Relaxed structures: TiCu

In TiCu, every Ti atom was replaced by Nb or W. Each began in the structure of TiCu, and the atoms and the lattice relaxed within its symmetry.

WCu (R-3m), held on the lattice of TiCu, relaxed in PBEsol (Quantum ESPRESSO):
{"group": "R-3m", "cell": {"a": 2.654, "c": 13.548}, "sites": [["Cu", "3b", 0, 0, 0.5], ["W", "3a", 0, 0, 0]]}
